Trigonal Ba2CdS3 from first principles

This crystal was modelled from Ba2CaS3 (P-3m1) by replacing Ca by Cd.

How was it computed?
We optimised the atoms and lattice with plane-wave r2SCAN in VASP, keeping the symmetry. For comparison we relaxed it with the hybrid HSE06 (VASP) and PBEsol (VASP).

Computing times, on virtual CPUs of a shared AMD EPYC server
Method | k-points | One run
r2SCAN (VASP) | 7×7×3 | not given
PBEsol (VASP) | 7×7×3 | not given
GLLB-SC (GPAW) | 7×7×3 | 2.3 min on 2 CPUs
TASK (GPAW) | 7×7×3 | 2.2 min on 2 CPUs
DD-r2SCANH (VASP) | 4×4×2 | not given
HSE06 (VASP) | 4×4×2 | not given
One run is the wall time to compute the 6-atom cell from scratch, at fixed geometry with those k-points, plus any analysis of its bands, orbitals and charges, which differs between methods. One run of DD-r2SCANH (VASP) leaves out the run for its permittivity. Semilocal runs correct the energies, forces and stresses of HSE06 (VASP) for a coarse k-mesh, and a single run's time leaves them out.

The formation energy's elemental references include the S8 molecule. The HSE06 k-mesh is coarse, which can put its gap about 0.05 eV off.

Where are the atoms?
The crystal is trigonal (P-3m1). Its primitive cell in extended XYZ format, in Å:
6
Lattice="4.3385 0 0 -2.1692 3.7572 0 0 0 10.3743" pbc="T T T"
S 0 0 5.187
S 0 2.505 8.994
S 2.169 1.252 1.38
Cd 0 0 0
Ba 0 2.505 3.259
Ba 2.169 1.252 7.115

Ba has 6 S at 3.13 to 3.16 Å; Cd has 6 S at 2.86 Å.

What is known of its stability?
At 0 K, PBEsol finds no imaginary vibration at the zone centre, though the machine-learned potential SevenNet-0 finds it unstable against strain.

What does the calculation predict?
Band gap (eV): r2SCAN gives 2.49, HSE06 gives 3.02, PBEsol gives 1.99
Formation energy (eV/atom): r2SCAN gives −1.793, HSE06 gives −1.672, PBEsol gives −1.559
Volume per atom (Å³): r2SCAN gives 28.18, HSE06 gives 28.00, PBEsol gives 27.05
Bulk modulus (GPa): r2SCAN gives 53, PBEsol gives 55
Harmonic-mean electron mass (m_e): r2SCAN gives 0.319, HSE06 gives 0.292, PBEsol gives 0.269
Shear modulus (GPa): r2SCAN gives 14, PBEsol gives 17

In r2SCAN the gap is direct; the valence edge is mainly S p; the conduction edge is mainly Cd s and S s. TASK in the program GPAW disagrees on the harmonic-mean electron mass, giving 0.480 m_e.